Relaxed structures: SbNbO4

Biaxial strain was applied to SbNbO4 in the (001) plane. Positive strain is tensile. The atoms and the rest of the lattice relaxed, so that the only stress is the imposed one.

SbNbO4 (Pna21), relaxed in r2SCAN:
{"group": "Pna2_1", "cell": {"a": 5.565, "b": 4.937, "c": 11.91}, "sites": [["Nb", "4a", 0.1072, 0.9864, 0.5024], ["O", "4a", 0.0762, 0.2964, 0.9393], ["O", "4a", 0.1365, 0.7807, 0.0404], ["O", "4a", 0.1485, 0.1655, 0.3388], ["O", "4a", 0.1742, 0.8336, 0.6492], ["Sb", "4a", 0.0386, 0.549, 0.7551]]}

SbNbO4 (Pna21), relaxed in PBEsol:
{"group": "Pna2_1", "cell": {"a": 5.549, "b": 4.92, "c": 11.813}, "sites": [["Nb", "4a", 0.1113, 0.9877, 0.5014], ["O", "4a", 0.0729, 0.2979, 0.938], ["O", "4a", 0.1327, 0.7788, 0.0423], ["O", "4a", 0.1501, 0.164, 0.3399], ["O", "4a", 0.1813, 0.8335, 0.6494], ["Sb", "4a", 0.0327, 0.5449, 0.7541]]}

SbNbO4 (Pna21), -1% biaxial strain in the (001) plane, relaxed in r2SCAN:
{"group": "Pna2_1", "cell": {"a": 5.511, "b": 4.884, "c": 11.974}, "sites": [["Nb", "4a", 0.1072, 0.9836, 0.5043], ["O", "4a", 0.0757, 0.3042, 0.9369], ["O", "4a", 0.1422, 0.1656, 0.3382], ["O", "4a", 0.146, 0.7862, 0.0395], ["O", "4a", 0.1719, 0.8303, 0.648], ["Sb", "4a", 0.0459, 0.5417, 0.7581]]}

SbNbO4 (Pna21), -1% biaxial strain in the (001) plane, relaxed in PBEsol:
{"group": "Pna2_1", "cell": {"a": 5.493, "b": 4.871, "c": 11.874}, "sites": [["Nb", "4a", 0.112, 0.985, 0.503], ["O", "4a", 0.0701, 0.3058, 0.9362], ["O", "4a", 0.1414, 0.7854, 0.0414], ["O", "4a", 0.1442, 0.163, 0.3394], ["O", "4a", 0.1819, 0.8312, 0.6486], ["Sb", "4a", 0.0387, 0.5393, 0.7563]]}

SbNbO4 (Pna21), -0.5% biaxial strain in the (001) plane, relaxed in r2SCAN:
{"group": "Pna2_1", "cell": {"a": 5.539, "b": 4.908, "c": 11.943}, "sites": [["Nb", "4a", 0.107, 0.9848, 0.5035], ["O", "4a", 0.0762, 0.3008, 0.9378], ["O", "4a", 0.1417, 0.7835, 0.0398], ["O", "4a", 0.145, 0.1657, 0.3385], ["O", "4a", 0.1726, 0.8318, 0.6485], ["Sb", "4a", 0.0431, 0.5449, 0.7569]]}

SbNbO4 (Pna21), -0.5% biaxial strain in the (001) plane, relaxed in PBEsol:
{"group": "Pna2_1", "cell": {"a": 5.521, "b": 4.895, "c": 11.842}, "sites": [["Nb", "4a", 0.1114, 0.9862, 0.5023], ["O", "4a", 0.0714, 0.3023, 0.937], ["O", "4a", 0.1376, 0.7825, 0.0417], ["O", "4a", 0.1469, 0.1634, 0.3396], ["O", "4a", 0.1816, 0.8325, 0.649], ["Sb", "4a", 0.0362, 0.542, 0.7553]]}

SbNbO4 (Pna21), +0.5% biaxial strain in the (001) plane, relaxed in r2SCAN:
{"group": "Pna2_1", "cell": {"a": 5.594, "b": 4.958, "c": 11.886}, "sites": [["Nb", "4a", 0.1069, 0.9877, 0.5017], ["O", "4a", 0.0777, 0.2927, 0.9402], ["O", "4a", 0.1325, 0.7776, 0.0407], ["O", "4a", 0.1509, 0.1655, 0.3389], ["O", "4a", 0.1742, 0.8347, 0.6495], ["Sb", "4a", 0.0359, 0.5516, 0.7541]]}

SbNbO4 (Pna21), +0.5% biaxial strain in the (001) plane, relaxed in PBEsol:
{"group": "Pna2_1", "cell": {"a": 5.576, "b": 4.945, "c": 11.79}, "sites": [["Nb", "4a", 0.1106, 0.9889, 0.5009], ["O", "4a", 0.0748, 0.2941, 0.9388], ["O", "4a", 0.1295, 0.776, 0.0424], ["O", "4a", 0.1523, 0.1641, 0.34], ["O", "4a", 0.1804, 0.8347, 0.6498], ["Sb", "4a", 0.0303, 0.5474, 0.7533]]}

SbNbO4 (Pna21), +1% biaxial strain in the (001) plane, relaxed in r2SCAN:
{"group": "Pna2_1", "cell": {"a": 5.622, "b": 4.982, "c": 11.861}, "sites": [["Nb", "4a", 0.1074, 0.9897, 0.5005], ["O", "4a", 0.0791, 0.2875, 0.9416], ["O", "4a", 0.1267, 0.7735, 0.0413], ["O", "4a", 0.1545, 0.1653, 0.3392], ["O", "4a", 0.1752, 0.8358, 0.6501], ["Sb", "4a", 0.0304, 0.555, 0.7524]]}

SbNbO4 (Pna21), +1% biaxial strain in the (001) plane, relaxed in PBEsol:
{"group": "Pna2_1", "cell": {"a": 5.604, "b": 4.969, "c": 11.765}, "sites": [["Nb", "4a", 0.1106, 0.9905, 0.4999], ["O", "4a", 0.0767, 0.2891, 0.9401], ["O", "4a", 0.1243, 0.772, 0.043], ["O", "4a", 0.1556, 0.1641, 0.3401], ["O", "4a", 0.1802, 0.8356, 0.6502], ["Sb", "4a", 0.0261, 0.5504, 0.7519]]}

SbNbO4 (Pna21), +1% biaxial strain in the (001) plane, other dimensions held, relaxed in r2SCAN:
{"group": "Pna2_1", "cell": {"a": 5.622, "b": 4.982, "c": 11.914}, "sites": [["Nb", "4a", 0.1086, 0.9894, 0.5008], ["O", "4a", 0.0787, 0.2869, 0.9418], ["O", "4a", 0.1253, 0.7729, 0.0408], ["O", "4a", 0.155, 0.1654, 0.3391], ["O", "4a", 0.1745, 0.8357, 0.6499], ["Sb", "4a", 0.031, 0.5557, 0.7527]]}

SbNbO4 (Pna21), +1% biaxial strain in the (001) plane, other dimensions held, relaxed in PBEsol:
{"group": "Pna2_1", "cell": {"a": 5.604, "b": 4.969, "c": 11.812}, "sites": [["Nb", "4a", 0.1129, 0.9908, 0.4998], ["O", "4a", 0.0763, 0.2871, 0.9405], ["O", "4a", 0.1205, 0.7695, 0.0428], ["O", "4a", 0.1573, 0.1643, 0.3402], ["O", "4a", 0.1798, 0.8352, 0.6501], ["Sb", "4a", 0.0244, 0.5515, 0.7517]]}
